Computed properties of CsRbNa2Ti2O6 (Amm2)

CsRbNa2Ti2O6 was built from CsNaTiO3 (Cmcm) by replacing 50% of the Cs by Rb in an ordered pattern.

The geometry is from HSE06 (our DFT code, 420 eV cutoff) under symmetry constraints. Single-point runs followed with SCAN (VASP). Values from r2SCAN (our DFT code) and the machine-learned potential MACE-MPA-0 follow a separate relaxation.

Computing times, on virtual CPUs of a shared Intel Xeon server
Method | k-points | One run
HSE06 (our DFT code) | 5×5×5 | 2.6 min on 4 CPUs
r2SCAN (our DFT code) | 5×5×5 | 3.2 min on 1 CPU
SCAN (VASP) | 5×5×5 | not given
HSE06+BSE (VASP) | 4×4×4 | not given
MACE-MPA-0 | n/a | 1 s on 1 CPU
One run is the wall time to compute the 12-atom cell from scratch, at fixed geometry with those k-points, plus any analysis of its bands, orbitals and charges, which differs between methods. The time of a method with +BSE in its name includes its semilocal bands and screening, but not the run whose gap it borrows.

Orthorhombic, Amm2 (No. 38), with a = 5.572 Å, b = 5.961 Å, c = 11.181 Å
O 2b (1/2, 0, 0.7054), 2a (0, 0, 0.2937), 8f (0.250, 0.211, 0.4998)
Na 2b (1/2, 0, 0.9261), 2a (0, 0, 0.0747)
Ti 2b (1/2, 0, 0.5496), 2a (0, 0, 0.4498)
Rb 2b (1/2, 0, 0.2339)
Cs 2a (0, 0, 0.7678)

Property | Method and value
Band gap (eV) | HSE06 gives 5.29, r2SCAN gives 3.98, SCAN gives 4.03
Formation energy (eV/atom) | HSE06 gives −2.508, r2SCAN gives −2.656, MACE-MPA-0 gives −2.554
Volume per atom (Å³) | HSE06 gives 15.47, r2SCAN gives 15.33, MACE-MPA-0 gives 16.06
Bulk modulus (GPa) | MACE-MPA-0 gives 50
Harmonic-mean electron mass (m_e) | r2SCAN gives 1.744
Shear modulus (GPa) | MACE-MPA-0 gives 16
Debye temperature from elasticity (K) | MACE-MPA-0 gives 267

In HSE06 the gap is indirect. SOGGA11 in the program VASP has no result, as it relaxes the crystal to another structure. Excitons were added by the Bethe-Salpeter equation (HSE06+BSE, in VASP), on PBEsol bands moved rigidly to the gap of HSE06. In tests, such excitons' binding energies lay up to 35% above those of published calculations. The ions are held still. In a polar crystal their screening weakens the real binding, at times severalfold if it is well under 1 eV. The equation's k-mesh and limited bands can put its refractive index 5% off, or 10% near the absorption edge. HSE06's gap is often 1 to 3 eV too narrow in a wide-gap crystal, and about 1 eV in a thin film, which puts the excitons too low by as much, and an index up to 15% too high. In HSE06+BSE, the lowest direct exciton's binding energy is 1.50 eV, the lowest bright exciton's energy is 3.85 eV and the mean refractive index at 589 nm is 1.96. The binding energy counts from the smallest direct gap, and that exciton is bright.

At 0 K, HSE06 finds no imaginary vibration at the zone centre.